K2PbSnGeSe4 (Cm)

This crystal was built from K2PbSn2Se4 (C2/m) by replacing 50% of the Sn by Ge in an ordered pattern.

Method
HSE06: hybrid DFT (VASP), gave the structure
r2SCAN: meta-GGA DFT (VASP), relaxed for itself
MACE-MPA-0: machine-learned potential, relaxed for itself

Computing times, on virtual CPUs of a shared AMD EPYC server
Method | k-points | One run
HSE06 (VASP) | 3×2×3 | not given
r2SCAN (VASP) | 6×3×6 | not given
r2SCAN+D3(BJ) (GPAW) | 6×3×6 | 25 min on 8 CPUs
mBEEF (VASP) | 6×3×6 | not given
B3PW91 (VASP) | 3×2×3 | not given
G0W0@PBEsol (VASP) | 4×2×4 | not given
QSGW (VASP) | 2×1×2 | not given
MACE-MPA-0 | n/a | under 1 s on 1 CPU
One run is the wall time to compute the 9-atom cell from scratch, at fixed geometry with those k-points, plus any analysis of its bands, orbitals and charges, which differs between methods. Semilocal runs correct the energies, forces and stresses of HSE06 (VASP) for a coarse k-mesh, and a single run's time leaves them out.

Spin-orbit coupling is left out of the properties listed below, though the crystal holds Pb. The HSE06 k-mesh is coarse, which can put its gap about 0.1 eV off.

Structure
data_K2PbSnGeSe4
_symmetry_space_group_name_H-M 'Cm'
_symmetry_Int_Tables_number 8
_cell_length_a 17.45
_cell_length_b 4.095
_cell_length_c 8.584
_cell_angle_alpha 90
_cell_angle_beta 118.01
_cell_angle_gamma 90
loop_
_atom_site_label
_atom_site_fract_x
_atom_site_fract_y
_atom_site_fract_z
K1 0.8814 0 0.4556
K2 0.1166 0 0.5322
Se1 0.8064 0 0.7422
Se2 0.1933 0 0.2462
Se3 0.5526 0 0.797
Se4 0.4557 0 0.2189
Ge1 0.6971 0 0.0566
Sn1 0.2965 0 0.9518
Pb1 0.0005 0 0.9996

Pb has 6 Se at 3.02 to 3.12 Å.

Stability
At 0 K, MACE-MPA-0 finds no imaginary vibration in a supercell of 72 atoms.

Properties
Property | HSE06 | r2SCAN | MACE-MPA-0
Band gap (eV) | 1.25 | 1.04 | n/a
Formation energy (eV/atom) | −0.730 | −0.792 | −0.696
Volume per atom (Å³) | 30.08 | 29.72 | 31.14
Bulk modulus (GPa) | n/a | n/a | 18
Harmonic-mean electron mass (m_e) | n/a | 0.348 | n/a

In HSE06 the gap is indirect. QSGW tends to overestimate gaps. The self-consistent QSGW in the program VASP gives a band gap of 1.70 eV. The hybrid B3PW91 in the program VASP disagrees on the band gap, giving 1.72 eV. LDA in the program GPAW disagrees on the band gap, giving 0.71 eV.